Computed properties of CrCu3 (Pmmn)

This crystal was modelled from CrRh3 (Pmmn) by replacing Rh by Cu.

How was it computed?
PBEsol: plane-wave DFT (VASP), gave the structure
PET-OMat-S: machine-learned potential, relaxed for itself
r2SCAN: meta-GGA DFT (GPAW), at the PBEsol geometry

Computing times, on virtual CPUs of a shared Intel Xeon server
Method | k-points | One run
PBEsol (VASP) | 8×7×7 | not given
r2SCAN (GPAW) | 8×7×7 | 6.4 min on 8 CPUs
TM (VASP) | 8×7×7 | not given
PET-OMat-S | n/a | under 1 s on 1 CPU
PBEsol+DMFT (w2dynamics) | 8×8×8 | not given
One run is the wall time to compute the 8-atom cell from scratch, at fixed geometry with those k-points, plus any analysis of its bands, orbitals and charges, which differs between methods. DMFT's k-points and times are for primitive cells, which can have fewer atoms, and one run covers its bands and all the iterations of its loop.

The density of states is a broadened average over interpolated bands, and can be 20% or more from the value at the Fermi level itself. Bulk CrCu3 was computed with parallel spins. At its relaxed geometry under PBEsol, one antiparallel start ends about 40 meV per magnetic atom lower, so the moment, gap and stability given are not the ground state's.

Where are the atoms?
Orthorhombic, Pmmn (No. 59, origin choice 1), with a = 4.218 Å, b = 5.134 Å, c = 4.439 Å
Cr 2a (0, 0, 0.841)
Cu 2b (1/2, 0, 0.173), 4e (0, 0.252, 0.337)

What is known of its stability?
At 0 K, PET-OMat-S finds no imaginary vibration in a supercell of 64 atoms. In PBEsol it is unstable against its elements.

What does the calculation predict?
Property | Method and value
Formation energy (eV/atom) | PBEsol gives 0.268, PET-OMat-S gives 0.220
Spin moment per atom (μB) | PBEsol gives 0.85, r2SCAN gives 0.96
Volume per atom (Å³) | PBEsol gives 12.02, PET-OMat-S gives 12.56
Bulk modulus (GPa) | PET-OMat-S gives 115
Density of states at E_F (states/eV per atom) | PBEsol gives 0.73, r2SCAN gives 0.51

It has no band gap in PBEsol, and the states at the Fermi level are mainly Cr d and Cu d. Dynamical mean-field theory (PBEsol+DMFT in w2dynamics; U = 4.5 eV and J = 0.7 eV on Cr d) describes the paramagnet at 600 K. Such results depend on U and J. The paramagnet is a bad metal, in which d electrons of Cr scatter too strongly to form quasiparticles, so it has no mass enhancement. It has unscreened d moments of up to 3.9 μB.